Relaxed structures: Zr2I3Br3

Hydrostatic pressure was applied to Zr2I3Br3. The atoms and the lattice relaxed at each pressure.

Zr2I3Br3 (Pm), at 0.5 GPa, relaxed in PBE+D3(BJ) (VASP):
{"group": "Pm", "cell": {"a": 6.732, "b": 6.285, "c": 6.962, "beta": 117.93}, "sites": [["Br", "1a", 0.0138, 0, 0.6859], ["Br", "1a", 0.6733, 0, 0.9946], ["Br", "1b", 0.3207, 0.5, 0.9897], ["I", "1a", 0.3527, 0, 0.336], ["I", "1b", 0.6524, 0.5, 0.6603], ["I", "1b", 0.9854, 0.5, 0.337], ["Zr", "2c", 0.0008, 0.2475, 0.9982]]}

Zr2I3Br3 (Pm), at 1 GPa, relaxed in PBE+D3(BJ) (VASP):
{"group": "Pm", "cell": {"a": 6.661, "b": 6.257, "c": 6.886, "beta": 117.93}, "sites": [["Br", "1a", 0.0149, 0, 0.683], ["Br", "1a", 0.6703, 0, 0.995], ["Br", "1b", 0.3248, 0.5, 0.99], ["I", "1a", 0.3554, 0, 0.3389], ["I", "1b", 0.6483, 0.5, 0.6571], ["I", "1b", 0.9849, 0.5, 0.3402], ["Zr", "2c", 0.0007, 0.2488, 0.9979]]}

Zr2I3Br3 (Pm), at 1.5 GPa, relaxed in PBE+D3(BJ) (VASP):
{"group": "Pm", "cell": {"a": 6.601, "b": 6.234, "c": 6.823, "beta": 117.9}, "sites": [["Br", "1a", 0.015, 0, 0.68], ["Br", "1a", 0.6675, 0, 0.9949], ["Br", "1b", 0.3283, 0.5, 0.9907], ["I", "1a", 0.3576, 0, 0.3414], ["I", "1b", 0.6453, 0.5, 0.6547], ["I", "1b", 0.9849, 0.5, 0.3428], ["Zr", "2c", 0.0007, 0.2492, 0.9977]]}
